Relaxed structures: Bi3Sb3SeS2Te6

Biaxial strain was applied to a sheet of Bi3Sb3SeS2Te6 in its plane. Positive strain is tensile. Only the atoms relaxed in the strained cells.

A sheet of Bi3Sb3SeS2Te6, -1.6% biaxial strain in its plane, relaxed in LDA (VASP):
15
Lattice="0 7.1024 0 -6.1509 -3.5512 0 0 0 20.3088" pbc="T T F"
Se 0 4.735 6.426
S -4.101 -2.367 6.601
S -2.05 1.184 6.601
Bi -2.07 -1.172 7.946
Bi 0 2.344 7.946
Bi -4.081 2.379 7.946
Te -4.112 0.007 10.086
Te -2.039 3.558 10.086
Te 0 7.089 10.086
Sb -4.101 -2.367 12.094
Sb -2.05 1.184 12.094
Sb 0 4.735 12.11
Te -2.056 -1.18 13.853
Te -4.095 2.371 13.853
Te 0 2.361 13.853

A sheet of Bi3Sb3SeS2Te6, -0.8% biaxial strain in its plane, relaxed in LDA (VASP):
15
Lattice="0 7.1602 0 -6.2009 -3.5801 0 0 0 20.3088" pbc="T T F"
Se 0 4.773 6.461
S -4.134 -2.387 6.634
S -2.067 1.193 6.634
Bi -2.088 -1.181 7.96
Bi -4.113 2.399 7.96
Bi 0 2.362 7.96
Te -4.146 0.007 10.086
Te -2.055 3.587 10.086
Te 0 7.146 10.086
Sb -4.134 -2.387 12.079
Sb -2.067 1.193 12.079
Sb 0 4.773 12.094
Te -2.073 -1.19 13.822
Te -4.128 2.39 13.822
Te 0 2.38 13.822

A sheet of Bi3Sb3SeS2Te6, +0.8% biaxial strain in its plane, relaxed in LDA (VASP):
15
Lattice="0 7.2757 0 -6.3009 -3.6378 0 0 0 20.3088" pbc="T T F"
Se 0 4.85 6.529
S -4.201 -2.425 6.702
S -2.1 1.213 6.702
Bi -2.124 -1.199 7.986
Bi -4.177 2.439 7.986
Bi 0 2.398 7.986
Te -4.215 0.008 10.084
Te -2.086 3.646 10.084
Te 0 7.259 10.084
Sb -4.201 -2.425 12.048
Sb -2.1 1.213 12.048
Sb 0 4.85 12.061
Te -2.107 -1.209 13.761
Te -4.194 2.429 13.761
Te 0 2.417 13.761

A sheet of Bi3Sb3SeS2Te6, +1.6% biaxial strain in its plane, relaxed in LDA (VASP):
15
Lattice="0 7.3334 0 -6.3509 -3.6667 0 0 0 20.3088" pbc="T T F"
Se 0 4.889 6.563
S -4.234 -2.444 6.736
S -2.117 1.222 6.736
Bi -2.141 -1.208 7.999
Bi 0 2.416 7.999
Bi -4.21 2.459 7.999
Te -4.249 0.009 10.083
Te -2.102 3.676 10.083
Te 0 7.316 10.083
Sb -4.234 -2.444 12.033
Sb -2.117 1.222 12.033
Sb 0 4.889 12.044
Te -2.124 -1.218 13.73
Te -4.227 2.449 13.73
Te 0 2.436 13.73
